Relaxed structures: WOSe

The amount of Nb in WOSe was varied, by putting it in place of one W atom (next to 6 O) in cells of 24 and 12 atoms. In each cell the atoms and the lattice relaxed.

Nb substituting for W (next to 6 O) in WOSe (P-6m2), 12.5% Nb, relaxed in rev-vdW-DF2 (VASP):
{"group": "P-6m2", "cell": {"a": 6.082, "c": 11.72}, "sites": [["Nb", "1b", 0, 0, 0.5], ["O", "2h", "1/3", "2/3", 0.399], ["O", "6n", 0.3423, 0.1711, 0.3983], ["Se", "2i", "2/3", "1/3", 0.1536], ["Se", "6n", 0.1667, 0.3333, 0.1536], ["W", "1a", 0, 0, 0], ["W", "3j", 0.5, 0.0001, 0], ["W", "3k", 0.5009, 0.0019, 0.5]]}

Nb substituting for W (next to 6 O) in WOSe (P-6m2), 25% Nb, spin-polarized, relaxed in rev-vdW-DF2 (VASP):
12
Lattice="3.0673 0 0 -1.5336 2.6563 0 0 0 23.2661" pbc="T T T"
W 1.534 0.885 0.06
Se 0 0 1.847
O 0 1.771 4.646
Nb 1.534 0.885 5.817
O 0 1.771 6.987
Se 0 0 9.786
W 1.534 0.885 11.573
Se 0 0 13.357
O 0 1.771 16.264
W 1.534 0.885 17.45
O 0 1.771 18.635
Se 0 0 21.542
